Relaxed structures: Ba2MgN6C6O6

In Ba2MgN6C6O6, every C atom was replaced by Si or Ge. Each began in the structure of Ba2MgN6C6O6, and the atoms and the lattice relaxed within its symmetry.

Ba2MgN6C6O6 (R-3), relaxed in HSE06 (VASP):
{"group": "R-3", "cell": {"a": 6.976, "c": 17.217}, "sites": [["Ba", "6c", 0, 0, 0.2142], ["C", "18f", 0.059, 0.212, 0.5895], ["Mg", "3a", 0, 0, 0], ["N", "18f", 0.0603, 0.2188, 0.4104], ["O", "18f", 0.0275, 0.7784, 0.0778]]}

Ba2MgN6C6O6 (R-3), relaxed in PBEsol (VASP):
{"group": "R-3", "cell": {"a": 6.963, "c": 16.805}, "sites": [["Ba", "6c", 0, 0, 0.2154], ["C", "18f", 0.0575, 0.213, 0.5893], ["Mg", "3a", 0, 0, 0], ["N", "18f", 0.0588, 0.22, 0.4104], ["O", "18f", 0.022, 0.7752, 0.0785]]}

Ba2MgN6C6O6 (R-3), relaxed in r2SCAN (VASP):
{"group": "R-3", "cell": {"a": 6.989, "c": 16.906}, "sites": [["Ba", "6c", 0, 0, 0.2159], ["C", "18f", 0.0583, 0.2122, 0.5898], ["Mg", "3a", 0, 0, 0], ["N", "18f", 0.0595, 0.2193, 0.41], ["O", "18f", 0.0257, 0.7773, 0.0777]]}

Ba2MgN6Si6O6 (R-3), relaxed in PBEsol (VASP):
{"group": "R-3", "cell": {"a": 7.89, "c": 15.889}, "sites": [["Ba", "6c", 0, 0, 0.2222], ["Mg", "3a", 0, 0, 0], ["N", "18f", 0.0721, 0.2429, 0.437], ["O", "18f", 0.0064, 0.2106, 0.9182], ["Si", "18f", 0.0744, 0.2514, 0.5551]]}

Ba2MgN6Si6O6 (R-3), relaxed in r2SCAN (VASP):
{"group": "R-3", "cell": {"a": 7.907, "c": 15.826}, "sites": [["Ba", "6c", 0, 0, 0.2256], ["Mg", "3a", 0, 0, 0], ["N", "18f", 0.0716, 0.2405, 0.4368], ["O", "18f", 0.0029, 0.2098, 0.9185], ["Si", "18f", 0.0745, 0.2506, 0.555]]}

Ba2MgN6Ge6O6 (R-3), relaxed in PBEsol (VASP):
{"group": "R-3", "cell": {"a": 8.115, "c": 16.218}, "sites": [["Ba", "6c", 0, 0, 0.2159], ["Ge", "18f", 0.0761, 0.4881, 0.2278], ["Mg", "3a", 0, 0, 0], ["N", "18f", 0.0742, 0.4868, 0.1021], ["O", "18f", 0.026, 0.2133, 0.9201]]}

Ba2MgN6Ge6O6 (R-3), relaxed in r2SCAN (VASP):
{"group": "R-3", "cell": {"a": 8.143, "c": 16.144}, "sites": [["Ba", "6c", 0, 0, 0.219], ["Ge", "18f", 0.0764, 0.4882, 0.2278], ["Mg", "3a", 0, 0, 0], ["N", "18f", 0.0768, 0.4883, 0.1018], ["O", "18f", 0.0242, 0.2131, 0.9204]]}
